Relaxed structures: Zn6S5Te

In Zn6S5Te, every Zn atom was replaced by Cd or Hg. Each began in the structure of Zn6S5Te, and the atoms and the lattice relaxed within its symmetry.

Zn6S5Te (P3m1), relaxed in r2SCAN (our DFT code):
{"group": "P3m1", "cell": {"a": 3.893, "c": 19.184}, "sites": [["S", "1a", 0, 0, 0.2978], ["S", "1a", 0, 0, 0.6192], ["S", "1c", "2/3", "1/3", 0.1372], ["S", "1c", "2/3", "1/3", 0.4585], ["S", "1c", "2/3", "1/3", 0.7799], ["Te", "1a", 0, 0, 0.9557], ["Zn", "1a", 0, 0, 0.1757], ["Zn", "1a", 0, 0, 0.497], ["Zn", "1a", 0, 0, 0.8183], ["Zn", "1c", "2/3", "1/3", 0.0167], ["Zn", "1c", "2/3", "1/3", 0.3364], ["Zn", "1c", "2/3", "1/3", 0.6577]]}

Zn6S5Te (P3m1), relaxed in PBEsol+U (Quantum ESPRESSO):
{"group": "P3m1", "cell": {"a": 3.873, "c": 19.098}, "sites": [["S", "1a", 0, 0, 0.2979], ["S", "1a", 0, 0, 0.6192], ["S", "1c", "2/3", "1/3", 0.1375], ["S", "1c", "2/3", "1/3", 0.4586], ["S", "1c", "2/3", "1/3", 0.7798], ["Te", "1a", 0, 0, 0.9553], ["Zn", "1a", 0, 0, 0.1757], ["Zn", "1a", 0, 0, 0.497], ["Zn", "1a", 0, 0, 0.818], ["Zn", "1c", "2/3", "1/3", 0.017], ["Zn", "1c", "2/3", "1/3", 0.3364], ["Zn", "1c", "2/3", "1/3", 0.6576]]}

Cd6S5Te (P3m1), relaxed in r2SCAN (our DFT code):
{"group": "P3m1", "cell": {"a": 4.24, "c": 20.719}, "sites": [["Cd", "1a", 0, 0, 0.1754], ["Cd", "1a", 0, 0, 0.4965], ["Cd", "1a", 0, 0, 0.8182], ["Cd", "1c", "2/3", "1/3", 0.0157], ["Cd", "1c", "2/3", "1/3", 0.336], ["Cd", "1c", "2/3", "1/3", 0.6571], ["S", "1a", 0, 0, 0.2986], ["S", "1a", 0, 0, 0.6198], ["S", "1c", "2/3", "1/3", 0.138], ["S", "1c", "2/3", "1/3", 0.4592], ["S", "1c", "2/3", "1/3", 0.7804], ["Te", "1a", 0, 0, 0.955]]}

Cd6S5Te (P3m1), relaxed in PBEsol+U (Quantum ESPRESSO):
{"group": "P3m1", "cell": {"a": 4.201, "c": 20.629}, "sites": [["Cd", "1a", 0, 0, 0.1758], ["Cd", "1a", 0, 0, 0.4967], ["Cd", "1a", 0, 0, 0.8176], ["Cd", "1c", "2/3", "1/3", 0.0165], ["Cd", "1c", "2/3", "1/3", 0.3363], ["Cd", "1c", "2/3", "1/3", 0.657], ["S", "1a", 0, 0, 0.2985], ["S", "1a", 0, 0, 0.6197], ["S", "1c", "2/3", "1/3", 0.1379], ["S", "1c", "2/3", "1/3", 0.4592], ["S", "1c", "2/3", "1/3", 0.7802], ["Te", "1a", 0, 0, 0.9545]]}

Hg6S5Te (P3m1), relaxed in r2SCAN (our DFT code):
{"group": "P3m1", "cell": {"a": 4.264, "c": 20.973}, "sites": [["Hg", "1a", 0, 0, 0.1753], ["Hg", "1a", 0, 0, 0.4967], ["Hg", "1a", 0, 0, 0.8192], ["Hg", "1c", "2/3", "1/3", 0.016], ["Hg", "1c", "2/3", "1/3", 0.3361], ["Hg", "1c", "2/3", "1/3", 0.6574], ["S", "1a", 0, 0, 0.2979], ["S", "1a", 0, 0, 0.6199], ["S", "1c", "2/3", "1/3", 0.1368], ["S", "1c", "2/3", "1/3", 0.459], ["S", "1c", "2/3", "1/3", 0.7808], ["Te", "1a", 0, 0, 0.9549]]}
